Computed properties of KNa2LiO2 (I4mm)

KNa2LiO2 was derived from KNa2CuO2 (I4mm) by replacing Cu by Li.

How was it computed?
PBEsol: plane-wave DFT (VASP), gave the structure
HSE06: hybrid DFT (our DFT code), at the PBEsol geometry
MACE-MPA-0: machine-learned potential, relaxed for itself
r2SCAN: meta-GGA DFT (our DFT code), relaxed for itself

Computing times, on virtual CPUs of a shared Intel Xeon (Granite Rapids) server
Method | k-points | One run
PBEsol (VASP) | 6×6×6 | not given
r2SCAN (our DFT code) | 6×6×6 | 22 s on 1 CPU
HSE06 (our DFT code) | 3×3×3 | 31 s on 1 CPU
MACE-MPA-0 | n/a | under 1 s on 1 CPU
One run is the wall time to compute the 6-atom cell from scratch, at fixed geometry with those k-points, plus any analysis of its bands, orbitals and charges, which differs between methods.

Where are the atoms?
The crystal is tetragonal (I4mm). Its primitive cell in extended XYZ format, in Å:
6
Lattice="0 -4.1524 0 -4.1524 0 0 2.0762 -2.0762 -5.675" pbc="T T T"
O -2.076 -2.076 -3.962
O 0 -4.152 -1.775
Na -2.076 -4.152 -2.61
Na 0 -2.076 -2.61
K 0 -4.152 -4.83
Li 0 -4.152 -0.046

What does the calculation predict?
Property | Method and value
Band gap (eV) | PBEsol gives 1.69, HSE06 gives 3.02, r2SCAN gives 2.32
Formation energy (eV/atom) | PBEsol gives −1.288, MACE-MPA-0 gives −1.338, r2SCAN gives −1.388
Volume per atom (Å³) | PBEsol gives 16.31, MACE-MPA-0 gives 17.25, r2SCAN gives 16.08
Mean static permittivity | PBEsol gives 21.5
Harmonic-mean electron mass (m_e) | PBEsol gives 0.373, r2SCAN gives 0.418
Harmonic-mean hole mass (m_e) | PBEsol gives 2.53
Long-wavelength refractive index | PBEsol gives 1.79
Highest TO phonon at Γ (cm⁻¹) | PBEsol gives 854, MACE-MPA-0 gives 839, r2SCAN gives 878

In PBEsol the gap is indirect; the valence edge is mainly O p.

What is known of its stability?
At 0 K, PBEsol finds it unstable against strain.